Relaxed structures: Ba4BiSb3O10

In Ba4BiSb3O10, every Sb atom was replaced by P, As or Y. Each began in the structure of Ba4BiSb3O10, and the atoms and the lattice relaxed within its symmetry.

Ba4BiSb3O10 (P1), relaxed in PBEsol (doubtful):
18
Lattice="7.2244 -0.0623 0.0895 -0.0631 7.4548 -0.0086 -0.9638 0.002 5.9245" pbc="T T T"
O 4.99 2.004 0.28
O 1.985 3.056 1.23
Sb 0.669 4.509 1.413
Ba 2.376 0.49 1.53
O 4.648 6.816 1.534
Bi 6.07 0.927 1.802
Ba 4.269 4.305 1.765
O 6.739 3.411 2.847
O 1.775 5.451 2.76
O 4.487 1.68 3.345
O 1.555 0.617 4.144
Sb 0.192 6.628 4.402
Ba 1.716 3.182 4.466
O 4.158 4.276 4.481
Ba 3.792 6.821 4.745
Sb 5.391 2.783 4.75
O 1.341 5.686 5.704
O -0.828 0.183 5.817

Ba4BiP3O10 (P1), relaxed in r2SCAN (doubtful: this method may have relaxed the cell to another structure than the given one):
18
Lattice="7.3047 -0.7558 0.4544 -0.7631 7.5186 -0.1652 -0.6727 -0.042 5.8159" pbc="T T T"
O 4.713 1.254 0.36
O 1.946 2.694 1.576
P 1.253 4.157 1.678
O 4.294 6.292 1.746
Ba 2.567 0.007 1.808
Bi 6.281 0.44 2.011
Ba 4.579 3.72 2.063
O -0.202 3.863 2.221
O 2.033 4.802 2.913
O 0.249 0.37 3.299
O 4.444 1.247 3.661
P -0.445 6.889 4.423
Ba 0.982 2.799 4.581
Ba 3.503 6.13 4.689
O 1.084 7.019 4.777
O 3.845 3.375 4.918
P 4.772 2.08 5.015
O -0.338 0.326 5.745

Ba4BiAs3O10 (P1), relaxed in r2SCAN:
18
Lattice="7.1714 -0.1479 0.0929 -0.1495 7.43 -0.0974 -0.9552 -0.0579 5.9892" pbc="T T T"
O 4.995 1.82 0.222
O 1.903 2.982 1.169
As 0.758 4.346 1.416
O 4.628 6.721 1.53
Ba 2.402 0.392 1.609
Bi 6.137 0.841 1.82
Ba 4.272 4.165 1.766
O -0.416 3.521 2.484
O 1.803 5.229 2.556
O 4.451 1.627 3.457
O 1.346 0.605 4.119
Ba 1.31 3.24 4.477
As 0.135 6.718 4.532
O 3.966 3.978 4.688
Ba 3.712 6.648 4.688
As 5.019 2.597 4.857
O 1.334 5.885 5.517
O -0.728 0.107 5.907

Ba4Y3BiO10 (P1), relaxed in r2SCAN:
18
Lattice="7.731 -0.2551 1.1126 -0.2557 7.5186 0.1376 -0.2021 0.1431 6.3212" pbc="T T T"
O 0.189 5.347 0.767
O 5.489 2.034 0.96
O 2.963 3.602 1.552
O 4.625 6.721 1.954
Bi 6.386 0.557 2.103
Ba 2.878 0.957 2.3
Ba 5.36 4.244 2.351
Y 1.377 4.658 2.422
O 0.707 3.037 3.643
O 5.152 1.431 3.802
O 1.91 6.131 3.924
O 5.23 4.246 5.011
Y 6.398 2.384 5.356
Ba 2.855 3.068 5.465
Ba 4.331 6.704 5.503
Y 0.617 6.835 5.522
O 6.873 0.249 6.117
O 2.349 0.621 6.161

Ba4BiAs3O10 (P1), held on the lattice of Ba4BiSb3O10, relaxed in PBEsol:
18
Lattice="7.2244 -0.0617 0.088 -0.0625 7.4551 -0.0092 -0.9651 0.0014 5.9246" pbc="T T T"
O 5.047 1.917 0.249
O 1.98 3.013 1.174
As 0.784 4.356 1.38
Ba 2.385 0.419 1.595
O 4.716 6.829 1.634
Ba 4.278 4.263 1.792
Bi 6.153 0.946 1.885
O -0.407 3.506 2.451
O 1.777 5.28 2.545
O 4.531 1.723 3.437
O 1.436 0.693 4.108
Ba 1.371 3.339 4.433
O 4.036 4.12 4.614
As 0.274 6.821 4.567
As 5.103 2.738 4.839
Ba 3.867 6.811 4.799
O 1.474 5.952 5.551
O -0.709 0.163 5.855

Ba4BiAs3O10 (P1), held on the lattice of Ba4BiSb3O10, relaxed in r2SCAN:
18
Lattice="7.2921 -0.0572 0.1086 -0.0575 7.5317 -0.0268 -0.9585 -0.0131 6.0185" pbc="T T T"
O 5.107 1.9 0.248
O 2.012 3.054 1.206
As 0.835 4.404 1.42
O 4.801 6.895 1.625
Ba 2.431 0.439 1.652
Ba 4.356 4.282 1.818
Bi 6.22 0.92 1.86
O -0.364 3.59 2.466
O 1.845 5.317 2.57
O 4.564 1.73 3.515
O 1.391 0.707 4.175
Ba 1.35 3.385 4.512
O 4.059 4.104 4.725
As 0.282 6.912 4.666
Ba 3.906 6.839 4.841
As 5.119 2.724 4.908
O 1.509 6.074 5.615
O -0.681 0.161 5.994
